Relaxed structures: SrCaCl4

In SrCaCl4, a fraction x of the Ca atoms was replaced by Mg. Every composition used one cell of 12 atoms with 2 of these sites, and the atoms and the lattice relaxed.

SrCaCl4 (Cmmm), relaxed in HSE06 (VASP):
{"group": "Cmmm", "cell": {"a": 9.3, "b": 9.333, "c": 4.333}, "sites": [["Ca", "2c", 0, 0.5, 0.5], ["Cl", "4h", 0.2044, 0, 0.5], ["Cl", "4i", 0, 0.3123, 0], ["Sr", "2a", 0, 0, 0]]}

SrCaCl4 (Cmmm), relaxed in PBEsol (VASP):
{"group": "Cmmm", "cell": {"a": 9.189, "b": 9.21, "c": 4.283}, "sites": [["Ca", "2c", 0, 0.5, 0.5], ["Cl", "4h", 0.2048, 0, 0.5], ["Cl", "4i", 0, 0.3124, 0], ["Sr", "2a", 0, 0, 0]]}

SrCaCl4 (Cmmm), relaxed in SCAN+rVV10 (VASP):
{"group": "Cmmm", "cell": {"a": 9.207, "b": 9.222, "c": 4.3}, "sites": [["Ca", "2c", 0, 0.5, 0.5], ["Cl", "4h", 0.2051, 0, 0.5], ["Cl", "4i", 0, 0.3117, 0], ["Sr", "2a", 0, 0, 0]]}

SrCaCl4 (Cmmm), relaxed in LDA (SIESTA):
{"group": "Cmmm", "cell": {"a": 8.988, "b": 9.004, "c": 4.259}, "sites": [["Ca", "2c", 0, 0.5, 0.5], ["Cl", "4h", 0.2046, 0, 0.5], ["Cl", "4i", 0, 0.3133, 0], ["Sr", "2a", 0, 0, 0]]}

Sr2CaMgCl8 (Immm), relaxed in PBEsol (VASP):
{"group": "Immm", "cell": {"a": 8.303, "b": 9.068, "c": 9.07}, "sites": [["Ca", "2d", 0, 0.5, 0], ["Cl", "4g", 0, 0.2072, 0], ["Cl", "4h", 0, 0.2815, 0.5], ["Cl", "8m", 0.2312, 0, 0.3172], ["Mg", "2c", 0, 0, 0.5], ["Sr", "4e", 0.2477, 0.5, 0.5]]}

Sr2CaMgCl8 (Immm), relaxed in r2SCAN (VASP):
{"group": "Immm", "cell": {"a": 8.353, "b": 9.142, "c": 9.143}, "sites": [["Ca", "2c", 0, 0, 0.5], ["Cl", "4i", 0, 0, 0.2077], ["Cl", "4j", 0, 0.5, 0.2803], ["Cl", "8n", 0.2301, 0.3171, 0], ["Mg", "2d", 0, 0.5, 0], ["Sr", "4e", 0.2476, 0.5, 0.5]]}

Sr2CaMgCl8 (Immm), relaxed in SCAN+rVV10 (VASP):
{"group": "Immm", "cell": {"a": 8.305, "b": 9.077, "c": 9.095}, "sites": [["Ca", "2c", 0, 0, 0.5], ["Cl", "4i", 0, 0, 0.2078], ["Cl", "4j", 0, 0.5, 0.2802], ["Cl", "8n", 0.2296, 0.3169, 0], ["Mg", "2d", 0, 0.5, 0], ["Sr", "4e", 0.2477, 0.5, 0.5]]}

Sr2CaMgCl8 (Immm), relaxed in LDA (SIESTA):
{"group": "Immm", "cell": {"a": 8.26, "b": 8.899, "c": 8.905}, "sites": [["Ca", "2d", 0, 0.5, 0], ["Cl", "4g", 0, 0.2067, 0], ["Cl", "4h", 0, 0.2819, 0.5], ["Cl", "8m", 0.2331, 0, 0.3169], ["Mg", "2c", 0, 0, 0.5], ["Sr", "4e", 0.2472, 0.5, 0.5]]}

SrMgCl4 (Cmmm), relaxed in HSE06 (VASP):
{"group": "Cmmm", "cell": {"a": 8.965, "b": 9.081, "c": 4.055}, "sites": [["Cl", "4h", 0.2233, 0, 0.5], ["Cl", "4i", 0, 0.3211, 0], ["Mg", "2c", 0, 0.5, 0.5], ["Sr", "2a", 0, 0, 0]]}

SrMgCl4 (Cmmm), relaxed in PBEsol (VASP):
{"group": "Cmmm", "cell": {"a": 8.91, "b": 8.989, "c": 4.014}, "sites": [["Cl", "4h", 0.2227, 0, 0.5], ["Cl", "4i", 0, 0.3203, 0], ["Mg", "2c", 0, 0.5, 0.5], ["Sr", "2a", 0, 0, 0]]}

SrMgCl4 (Cmmm), relaxed in r2SCAN (VASP):
{"group": "Cmmm", "cell": {"a": 8.962, "b": 9.052, "c": 4.033}, "sites": [["Cl", "4h", 0.2242, 0, 0.5], ["Cl", "4i", 0, 0.3203, 0], ["Mg", "2c", 0, 0.5, 0.5], ["Sr", "2a", 0, 0, 0]]}

SrMgCl4 (Cmmm), relaxed in SCAN+rVV10 (VASP):
{"group": "Cmmm", "cell": {"a": 8.917, "b": 8.99, "c": 4.007}, "sites": [["Cl", "4h", 0.2245, 0, 0.5], ["Cl", "4i", 0, 0.3196, 0], ["Mg", "2c", 0, 0.5, 0.5], ["Sr", "2a", 0, 0, 0]]}

SrMgCl4 (Cmmm), relaxed in LDA (SIESTA):
{"group": "Cmmm", "cell": {"a": 8.78, "b": 8.852, "c": 3.999}, "sites": [["Cl", "4h", 0.2214, 0, 0.5], ["Cl", "4i", 0, 0.3196, 0], ["Mg", "2c", 0, 0.5, 0.5], ["Sr", "2a", 0, 0, 0]]}
